Relaxed structures: AlIn3As4

In AlIn3As4, one In atom in 12 was replaced by Ti, Fe or Cd. All runs used one cell of 32 atoms, in which the atoms and the lattice relaxed.

Ti substituting for In in AlIn3As4 (P-43m), 1 in 12, spin-polarized, relaxed in PBEsol (VASP):
{"group": "I-42m", "cell": {"a": 11.968, "c": 11.867}, "sites": [["Al", "8i", 0.2493, 0.2493, 0.9997], ["As", "8i", 0.1259, 0.1259, 0.389], ["As", "8i", 0.1297, 0.1297, 0.8791], ["As", "16j", 0.1295, 0.3685, 0.1205], ["In", "2a", 0, 0, 0], ["In", "4c", 0, 0.5, 0], ["In", "16j", 0.0004, 0.2483, 0.2527], ["Ti", "2b", 0, 0, 0.5]]}

Fe substituting for In in AlIn3As4 (P-43m), 1 in 12, spin-polarized, relaxed in PBEsol (VASP):
{"group": "I-42m", "cell": {"a": 11.906, "c": 11.848}, "sites": [["Al", "8i", 0.2482, 0.2482, 0.499], ["As", "8i", 0.1204, 0.1204, 0.3932], ["As", "8i", 0.1307, 0.1307, 0.8792], ["As", "16j", 0.1299, 0.3684, 0.121], ["Fe", "2b", 0, 0, 0.5], ["In", "2a", 0, 0, 0], ["In", "4c", 0, 0.5, 0], ["In", "16j", 0.0014, 0.2465, 0.2541]]}

Cd substituting for In in AlIn3As4 (P-43m), 1 in 12, relaxed in PBEsol (VASP):
{"group": "I-42m", "cell": {"a": 11.972, "c": 11.922}, "sites": [["Al", "8i", 0.2494, 0.2494, 0.998], ["As", "8i", 0.1292, 0.1292, 0.8785], ["As", "8i", 0.13, 0.13, 0.3824], ["As", "16j", 0.1302, 0.3696, 0.6196], ["Cd", "2b", 0, 0, 0.5], ["In", "2a", 0, 0, 0], ["In", "4c", 0, 0.5, 0], ["In", "16j", 0.0018, 0.2493, 0.2516]]}
